Tetragonal NaInS2 from first principles

This crystal was modelled from NaBiS2 (Fdd2) by replacing Bi by In.

How was it computed?
We optimised the atoms and lattice with plane-wave PBEsol in VASP, keeping the symmetry. We then ran the hybrid HSE06@PBE (GPAW) on the result. For comparison we relaxed it with the machine-learned potential PET-MAD-S 1.6.

Computing times, on virtual CPUs of a shared server
Method | k-points | One run
PBEsol (VASP) | 8×8×8 | not given
HSE06@PBE (GPAW) | 4×4×4 | 5.3 min on 4 CPUs
PET-MAD-S 1.6 | n/a | under 1 s on 1 CPU
One run is the wall time to compute the 8-atom cell from scratch, at fixed geometry with those k-points, plus any analysis of its bands, orbitals and charges, which differs between methods.

The cell's proportions changed by 59% as it relaxed. The formation energy's elemental references include the S8 molecule.

Where are the atoms?
The crystal is tetragonal (I-42d). Its primitive cell in POSCAR format:
NaInS2
1.0
0 4.579 4.9842
4.579 0 4.9842
4.579 4.579 0
Na S In
2 4 2
Direct
0.4393 0.4393 0.0607
0.1893 0.1893 0.8107
0.0264 0.6022 0.4357
0.6022 0.0264 0.9357
0.3143 0.8143 0.6478
0.8143 0.3143 0.2236
0.6893 0.6893 0.3107
0.9393 0.9393 0.5607

Na has 4 S at 2.77 Å; In has 4 S at 2.46 Å.

What is known of its stability?
At 0 K, PET-MAD-S 1.6 finds no imaginary vibration in a supercell of 64 atoms.

What does the calculation predict?
Band gap (eV): PBEsol gives 1.96, HSE06@PBE gives 2.98
Formation energy (eV/atom): PBEsol gives −0.862, PET-MAD-S 1.6 gives −1.097
Volume per atom (Å³): PBEsol gives 26.13, PET-MAD-S 1.6 gives 26.46
Bulk modulus (GPa): PET-MAD-S 1.6 gives 32

In PBEsol the gap is direct; the valence edge is mainly S p; the conduction edge is mainly S s, In s and S p.

What has been measured?
A sample of this composition has been made, with a cell that fits R-3m (quoted by Hossain et al., 2020).